Relaxed structures: MgSe

In MgSe, a fraction x of the Mg atoms was replaced by Zn. Every composition used one cell of 8 atoms with 4 of these sites, and the atoms and the lattice relaxed.

MgSe (P42/mnm), relaxed in WC (Quantum ESPRESSO):
{"group": "P4_2/mnm", "cell": {"a": 7.15, "c": 4.277}, "sites": [["Mg", "4f", 0.1725, 0.1725, 0], ["Se", "4g", 0.1895, 0.8105, 0]]}

MgSe (P42/mnm), relaxed in LDA (CP2K):
{"group": "P4_2/mnm", "cell": {"a": 7.126, "c": 4.268}, "sites": [["Mg", "4f", 0.1765, 0.1765, 0], ["Se", "4g", 0.1868, 0.8132, 0]]}

Mg3ZnSe4 (Amm2), relaxed in PBEsol (our DFT code):
{"group": "Amm2", "cell": {"a": 4.189, "b": 10.13, "c": 9.93}, "sites": [["Mg", "2a", 0, 0, 0.83], ["Mg", "4e", 0.5, 0.1734, 0.4971], ["Se", "2b", 0.5, 0, 0.3022], ["Se", "2b", 0.5, 0, 0.6866], ["Se", "4d", 0, 0.1849, 0.0079], ["Zn", "2a", 0, 0, 0.1712]]}

Mg3ZnSe4 (Amm2), relaxed in LDA (CP2K):
{"group": "Amm2", "cell": {"a": 4.178, "b": 10.101, "c": 9.863}, "sites": [["Mg", "2a", 0, 0, 0.8282], ["Mg", "4e", 0.5, 0.1763, 0.4957], ["Se", "2b", 0.5, 0, 0.3027], ["Se", "2b", 0.5, 0, 0.6846], ["Se", "4d", 0, 0.1831, 0.0095], ["Zn", "2a", 0, 0, 0.174]]}

MgZnSe2 (Pmn21), relaxed in WC (Quantum ESPRESSO):
{"group": "Pmn2_1", "cell": {"a": 4.117, "b": 7.215, "c": 6.626}, "sites": [["Mg", "2a", 0, 0.56, 0.1498], ["Se", "2a", 0, 0.6136, 0.765], ["Se", "2a", 0, 0.9143, 0.2275], ["Zn", "2a", 0, 0.947, 0.8577]]}

MgZnSe2 (Pmn21), relaxed in LDA (CP2K):
{"group": "Pmn2_1", "cell": {"a": 4.095, "b": 7.149, "c": 6.575}, "sites": [["Mg", "2a", 0, 0.5545, 0.1448], ["Se", "2a", 0, 0.6204, 0.761], ["Se", "2a", 0, 0.9107, 0.2309], ["Zn", "2a", 0, 0.9533, 0.8632]]}

MgZn3Se4 (Amm2), relaxed in PBEsol (our DFT code):
{"group": "Amm2", "cell": {"a": 4.057, "b": 9.771, "c": 9.872}, "sites": [["Mg", "2a", 0, 0, 0.1728], ["Se", "2b", 0.5, 0, 0.3225], ["Se", "2b", 0.5, 0, 0.6884], ["Se", "4d", 0, 0.1908, 0.9928], ["Zn", "2a", 0, 0, 0.8256], ["Zn", "4e", 0.5, 0.1726, 0.5026]]}

MgZn3Se4 (Amm2), relaxed in LDA (CP2K):
{"group": "Amm2", "cell": {"a": 4.033, "b": 9.692, "c": 9.802}, "sites": [["Mg", "2a", 0, 0, 0.1728], ["Se", "2b", 0.5, 0, 0.3235], ["Se", "2b", 0.5, 0, 0.6885], ["Se", "4d", 0, 0.1911, 0.9914], ["Zn", "2a", 0, 0, 0.825], ["Zn", "4e", 0.5, 0.1732, 0.5037]]}

ZnSe (P42/mnm), relaxed in WC (Quantum ESPRESSO):
{"group": "P4_2/mnm", "cell": {"a": 6.854, "c": 4.003}, "sites": [["Se", "4g", 0.1863, 0.8137, 0], ["Zn", "4f", 0.1742, 0.1742, 0]]}

ZnSe (P42/mnm), relaxed in LDA (CP2K):
{"group": "P4_2/mnm", "cell": {"a": 6.799, "c": 3.974}, "sites": [["Se", "4g", 0.1862, 0.8138, 0], ["Zn", "4f", 0.1743, 0.1743, 0]]}
